Relaxed structures: Hf2ZrNi4Si4

One point defect at a time was put into Hf2ZrNi4Si4: Ni-on-Si antisite (9-fold site); Si vacancy (6-fold site). The perfect cell has 33 atoms. Its lattice was held, and the atoms relaxed.

Hf2ZrNi4Si4 (C2/m), relaxed in r2SCAN+rVV10:
{"group": "C2/m", "cell": {"a": 7.403, "b": 12.558, "c": 3.823, "beta": 121.09}, "sites": [["Hf", "4g", 0, 0.3732, 0], ["Ni", "8j", 0.1994, 0.1767, 0.1994], ["Si", "4h", 0, 0.2145, 0.5], ["Si", "4i", 0.193, 0.5, 0.6928], ["Zr", "2c", 0, 0, 0.5]]}

A neutral Ni-on-Si antisite (9-fold site) in Hf2ZrNi4Si4 (C2/m), 33-atom cell, relaxed in r2SCAN:
33
Lattice="1.9157 3.178 -6.2934 -1.9157 -3.178 -6.2934 -7.6626 6.356 0" pbc="T T T"
Ni -7.673 5.091 -10.392
Ni -0.001 1.28 -10.237
Si -1.916 0.042 -9.88
Si -5.762 6.352 -9.865
Si -3.817 3.184 -9.008
Ni -5.746 1.915 -8.519
Ni -1.907 1.946 -8.5
Ni -5.749 4.435 -8.525
Ni -1.915 4.466 -8.522
Hf -0.049 -0.073 -7.865
Hf -3.78 -0.023 -7.872
Hf -3.833 6.355 -7.884
Ni -1.932 -1.179 -6.293
Si -5.746 1.239 -6.293
Si -1.892 1.191 -6.293
Zr -7.724 3.201 -6.293
Zr -3.797 3.159 -6.293
Zr 0.031 3.193 -6.293
Si -5.741 5.096 -6.293
Si -1.901 5.133 -6.293
Si -5.773 7.546 -6.293
Hf -0.049 -0.073 -4.722
Hf -3.78 -0.023 -4.715
Hf -3.833 6.355 -4.703
Ni -5.746 1.915 -4.067
Ni -1.907 1.946 -4.087
Ni -5.749 4.435 -4.062
Ni -1.915 4.466 -4.065
Si -3.817 3.184 -3.578
Si -1.916 0.042 -2.707
Si -5.762 6.352 -2.721
Ni -0.001 1.28 -2.35
Ni -7.673 5.091 -2.195

A neutral Ni-on-Si antisite (9-fold site) in Hf2ZrNi4Si4 (C2/m), 33-atom cell, relaxed in PBEsol:
33
Lattice="1.9084 3.1638 -6.2706 -1.9084 -3.1638 -6.2706 -7.6335 6.3275 0" pbc="T T T"
Ni -7.646 5.07 -10.357
Ni 0.001 1.275 -10.21
Si -1.909 0.042 -9.848
Si -5.738 6.323 -9.829
Si -3.803 3.171 -8.977
Ni -5.723 1.909 -8.486
Ni -1.9 1.938 -8.468
Ni -5.727 4.414 -8.493
Ni -1.908 4.445 -8.489
Hf -0.049 -0.073 -7.833
Hf -3.765 -0.022 -7.839
Hf -3.818 6.326 -7.847
Ni -1.925 -1.171 -6.271
Si -5.723 1.24 -6.271
Si -1.883 1.193 -6.271
Zr -3.783 3.145 -6.271
Zr -7.693 3.178 -6.271
Zr 0.028 3.174 -6.271
Si -5.721 5.064 -6.271
Si -1.892 5.104 -6.271
Si -5.753 7.514 -6.271
Hf -0.049 -0.073 -4.709
Hf -3.765 -0.022 -4.702
Hf -3.818 6.326 -4.694
Ni -5.723 1.909 -4.055
Ni -1.9 1.938 -4.074
Ni -1.908 4.445 -4.052
Ni -5.727 4.414 -4.048
Si -3.803 3.171 -3.564
Si -1.909 0.042 -2.693
Si -5.738 6.323 -2.712
Ni 0.001 1.275 -2.331
Ni -7.646 5.07 -2.184

A neutral Ni-on-Si antisite (9-fold site) in Hf2ZrNi4Si4 (C2/m), 33-atom cell, relaxed in r2SCAN+rVV10:
33
Lattice="1.9114 3.1697 -6.279 -1.9114 -3.1697 -6.279 -7.6454 6.3393 0" pbc="T T T"
Ni -7.657 5.077 -10.368
Ni -0.001 1.276 -10.217
Si -1.912 0.041 -9.858
Si -5.749 6.335 -9.844
Si -3.808 3.175 -8.987
Ni -5.733 1.911 -8.501
Ni -1.902 1.941 -8.481
Ni -5.736 4.423 -8.506
Ni -1.91 4.454 -8.503
Hf -3.772 -0.021 -7.853
Hf -3.825 6.338 -7.865
Hf -0.049 -0.075 -7.847
Ni -1.928 -1.176 -6.279
Si -5.734 1.238 -6.279
Si -1.885 1.19 -6.279
Zr -7.709 3.192 -6.279
Zr -3.788 3.151 -6.279
Zr 0.033 3.189 -6.279
Si -5.729 5.08 -6.279
Si -1.896 5.119 -6.279
Si -5.762 7.526 -6.279
Hf -0.049 -0.075 -4.711
Hf -3.772 -0.021 -4.705
Hf -3.825 6.338 -4.693
Ni -5.733 1.911 -4.058
Ni -1.902 1.941 -4.077
Ni -5.736 4.423 -4.052
Ni -1.91 4.454 -4.055
Si -3.808 3.175 -3.571
Si -1.912 0.041 -2.7
Si -5.749 6.335 -2.714
Ni -0.001 1.276 -2.341
Ni -7.657 5.077 -2.19
